Relaxed structures: Co3NiAl2

In Co3NiAl2, every Al atom was replaced by Si, Ti or In. Each began in the structure of Co3NiAl2, and the atoms and the lattice relaxed within its symmetry.

Co3NiSi2 (Amm2), held on the lattice of Co3NiAl2, spin-polarized, relaxed in PBEsol (VASP):
{"group": "Amm2", "cell": {"a": 3.903, "b": 2.885, "c": 11.923}, "sites": [["Co", "2a", 0, 0, 0.6789], ["Co", "2a", 0, 0, 0.9883], ["Co", "2b", 0.5, 0, 0.1548], ["Ni", "2b", 0.5, 0, 0.8426], ["Si", "2a", 0, 0, 0.328], ["Si", "2b", 0.5, 0, 0.5075]]}
